Relaxed structures: TaFeP

Films of TaFeP with (010) faces were cut to different thicknesses. Each has the bulk's composition, and bare surfaces. Indices refer to the conventional cell of the ordered crystal (Pnma). The in-plane lattice was held at the bulk's, and all atoms relaxed.

TaFeP (Pnma), relaxed in LDA (GPAW):
{"group": "Pnma", "cell": {"a": 6.023, "b": 3.537, "c": 6.822}, "sites": [["Fe", "4c", 0.1418, 0.25, 0.4368], ["P", "4c", 0.2229, 0.75, 0.619], ["Ta", "4c", 0.0216, 0.25, 0.8232]]}

The (010) surface of TaFeP (Pnma), 3.5 Å film, relaxed in LDA (GPAW) (doubtful):
12
Lattice="6.8216 0 0 0 6.0233 0 0 0 14.7714" pbc="T T F"
P 4.215 1.322 6.183
P 6.017 4.333 6.183
Fe 6.383 2.036 6.727
Fe 3.85 5.048 6.727
Ta 2.162 2.816 6.792
Ta 1.249 5.828 6.792
Ta 5.572 0.196 7.98
Fe 2.972 0.975 8.045
Ta 4.66 3.207 7.98
Fe 0.439 3.987 8.045
P 0.804 1.69 8.588
P 2.607 4.702 8.588

The (010) surface of TaFeP (Pnma), 5.3 Å film, relaxed in LDA (GPAW) (doubtful):
18
Lattice="6.8216 0 0 0 6.0233 0 0 0 16.5429" pbc="T T F"
P 4.302 1.377 6.387
P 5.93 4.389 6.387
Fe 6.49 2.214 6.514
Fe 3.742 5.226 6.514
Ta 2.217 2.823 6.667
Ta 1.194 5.835 6.667
Ta 5.495 0.053 8.271
Fe 2.879 0.892 8.271
P 0.664 1.642 8.271
Ta 4.737 3.065 8.271
Fe 0.531 3.904 8.271
P 2.747 4.653 8.271
Ta 2.217 2.823 9.876
Ta 1.194 5.835 9.876
Fe 6.49 2.214 10.029
Fe 3.742 5.226 10.029
P 4.302 1.377 10.156
P 5.93 4.389 10.156

The (010) surface of TaFeP (Pnma), 7.1 Å film, relaxed in LDA (GPAW) (doubtful):
24
Lattice="6.8216 0 0 0 6.0233 0 0 0 18.3143" pbc="T T F"
P 4.313 1.357 6.384
P 5.919 4.369 6.384
Fe 6.514 2.198 6.55
Fe 3.718 5.209 6.55
Ta 2.21 2.824 6.665
Ta 1.201 5.836 6.665
Ta 5.59 0.118 8.21
Fe 2.922 0.869 8.242
Ta 4.643 3.13 8.21
Fe 0.489 3.881 8.242
P 0.767 1.651 8.333
P 2.643 4.663 8.333
P 4.178 1.36 9.981
P 6.054 4.372 9.981
Fe 6.333 2.143 10.073
Ta 2.179 2.893 10.104
Fe 3.9 5.154 10.073
Ta 1.232 5.905 10.104
Ta 5.621 0.187 11.649
Ta 4.611 3.199 11.649
Fe 3.103 0.814 11.764
Fe 0.307 3.826 11.764
P 0.903 1.655 11.93
P 2.508 4.666 11.93
